MgY2SiSe6 (R-3)

This crystal was built from MgLa2SiO6 (R-3) by replacing O by Se, then replacing La by Y.

Structure relaxed by r2SCAN in the program VASP. Also run on that structure: the hybrid HSE06 (VASP). Relaxed separately: PBEsol (VASP) and the machine-learned potential SevenNet-l3i5.

Computing times, on virtual CPUs of a shared Intel Xeon server
Method | k-points | One run
r2SCAN (VASP) | 6×6×6 | 3.2 min on 4 CPUs
PBEsol (VASP) | 6×6×6 | 2.9 min on 2 CPUs
HSE06 (VASP) | 3×3×3 | 3 min on 16 CPUs
SevenNet-l3i5 | n/a | under 1 s on 1 CPU
One run is the wall time to compute the 10-atom cell from scratch, at fixed geometry with those k-points, plus any analysis of its bands, orbitals and charges, which differs between methods.

An atom moved by 0.9 Å as the cell relaxed, so its bonds may not be those that it was built with.

Property | r2SCAN | HSE06 | PBEsol | SevenNet-l3i5
Band gap (eV) | 0.98 | 1.35 | 0.69 | n/a
Formation energy (eV/atom) | −1.353 | n/a | −1.175 | −1.168
Volume per atom (Å³) | 24.67 | n/a | 24.06 | 25.07
Bulk modulus (GPa) | n/a | n/a | n/a | 51
Harmonic-mean electron mass (m_e) | 0.345 | n/a | 0.255 | n/a
Harmonic-mean hole mass (m_e) | 0.30 | n/a | 0.23 | n/a

In r2SCAN the gap is direct; the valence edge is mainly Se p; the conduction edge is mainly Se p, Si s and Y d.

At 0 K, SevenNet-l3i5 finds no imaginary vibration in a supercell of 80 atoms.

The crystal is trigonal (R-3). Its primitive cell in extended XYZ format, in Å:
10
Lattice="3.4844 2.0117 5.8655 -3.4844 2.0117 5.8655 0 -4.0235 5.8655" pbc="T T T"
Se -1.224 -1.641 10.234
Se 1.224 1.641 7.362
Se 2.033 -0.24 10.234
Se -2.033 0.24 7.362
Se -0.809 1.88 10.234
Se 0.809 -1.88 7.362
Mg 0 0 0
Si 0 0 8.798
Y 0 0 5.311
Y 0 0 12.285

Y has 6 Se at 2.84 to 2.90 Å; Mg has 6 Se at 2.74 Å; Si has 6 Se at 2.50 Å.